Relaxed structures: PbZnSSe

Hydrostatic pressure was applied to PbZnSSe. The atoms and the lattice relaxed at each pressure.

PbZnSSe (P63mc), relaxed in r2SCAN+rVV10 (our DFT code):
{"group": "P6_3mc", "cell": {"a": 3.91, "c": 15.203}, "sites": [["Pb", "2b", "1/3", "2/3", 0.3241], ["S", "2b", "1/3", "2/3", 0.6436], ["Se", "2b", "1/3", "2/3", 0.9332], ["Zn", "2b", "1/3", "2/3", 0.0991]]}

PbZnSSe (P63mc), relaxed in rVV10 (our DFT code):
{"group": "P6_3mc", "cell": {"a": 3.98, "c": 15.422}, "sites": [["Pb", "2b", "1/3", "2/3", 0.3235], ["S", "2b", "1/3", "2/3", 0.6445], ["Se", "2b", "1/3", "2/3", 0.9328], ["Zn", "2b", "1/3", "2/3", 0.0993]]}

PbZnSSe (P63mc), relaxed in LDA (CP2K):
{"group": "P6_3mc", "cell": {"a": 3.85, "c": 14.997}, "sites": [["Pb", "2b", "1/3", "2/3", 0.3241], ["S", "2b", "1/3", "2/3", 0.6436], ["Se", "2b", "1/3", "2/3", 0.9325], ["Zn", "2b", "1/3", "2/3", 0.0997]]}

PbZnSSe (P63mc), at 1 GPa, relaxed in r2SCAN+rVV10 (our DFT code):
{"group": "P6_3mc", "cell": {"a": 3.884, "c": 15.08}, "sites": [["Pb", "2b", "1/3", "2/3", 0.3228], ["S", "2b", "1/3", "2/3", 0.6449], ["Se", "2b", "1/3", "2/3", 0.9334], ["Zn", "2b", "1/3", "2/3", 0.0989]]}

PbZnSSe (P63mc), at 1 GPa, relaxed in rVV10 (our DFT code):
{"group": "P6_3mc", "cell": {"a": 3.951, "c": 15.285}, "sites": [["Pb", "2b", "1/3", "2/3", 0.3222], ["S", "2b", "1/3", "2/3", 0.6458], ["Se", "2b", "1/3", "2/3", 0.933], ["Zn", "2b", "1/3", "2/3", 0.099]]}

PbZnSSe (P63mc), at 1 GPa, relaxed in LDA (CP2K):
{"group": "P6_3mc", "cell": {"a": 3.827, "c": 14.876}, "sites": [["Pb", "2b", "1/3", "2/3", 0.323], ["S", "2b", "1/3", "2/3", 0.6449], ["Se", "2b", "1/3", "2/3", 0.9326], ["Zn", "2b", "1/3", "2/3", 0.0995]]}

PbZnSSe (P63mc), at 2 GPa, relaxed in r2SCAN+rVV10 (our DFT code):
{"group": "P6_3mc", "cell": {"a": 3.861, "c": 14.978}, "sites": [["Pb", "2b", "1/3", "2/3", 0.3218], ["S", "2b", "1/3", "2/3", 0.646], ["Se", "2b", "1/3", "2/3", 0.9336], ["Zn", "2b", "1/3", "2/3", 0.0986]]}

PbZnSSe (P63mc), at 2 GPa, relaxed in rVV10 (our DFT code):
{"group": "P6_3mc", "cell": {"a": 3.924, "c": 15.178}, "sites": [["Pb", "2b", "1/3", "2/3", 0.3212], ["S", "2b", "1/3", "2/3", 0.6469], ["Se", "2b", "1/3", "2/3", 0.9332], ["Zn", "2b", "1/3", "2/3", 0.0987]]}

PbZnSSe (P63mc), at 2 GPa, relaxed in LDA (CP2K):
{"group": "P6_3mc", "cell": {"a": 3.805, "c": 14.781}, "sites": [["Pb", "2b", "1/3", "2/3", 0.3221], ["S", "2b", "1/3", "2/3", 0.646], ["Se", "2b", "1/3", "2/3", 0.9327], ["Zn", "2b", "1/3", "2/3", 0.0992]]}

PbZnSSe (P63mc), at 3 GPa, relaxed in r2SCAN+rVV10 (our DFT code):
{"group": "P6_3mc", "cell": {"a": 3.838, "c": 14.895}, "sites": [["Pb", "2b", "1/3", "2/3", 0.321], ["S", "2b", "1/3", "2/3", 0.6469], ["Se", "2b", "1/3", "2/3", 0.9337], ["Zn", "2b", "1/3", "2/3", 0.0984]]}

PbZnSSe (P63mc), at 3 GPa, relaxed in rVV10 (our DFT code):
{"group": "P6_3mc", "cell": {"a": 3.898, "c": 15.09}, "sites": [["Pb", "2b", "1/3", "2/3", 0.3203], ["S", "2b", "1/3", "2/3", 0.6478], ["Se", "2b", "1/3", "2/3", 0.9334], ["Zn", "2b", "1/3", "2/3", 0.0985]]}

PbZnSSe (P63mc), at 3 GPa, relaxed in LDA (CP2K):
{"group": "P6_3mc", "cell": {"a": 3.784, "c": 14.702}, "sites": [["Pb", "2b", "1/3", "2/3", 0.3213], ["S", "2b", "1/3", "2/3", 0.6469], ["Se", "2b", "1/3", "2/3", 0.9328], ["Zn", "2b", "1/3", "2/3", 0.099]]}
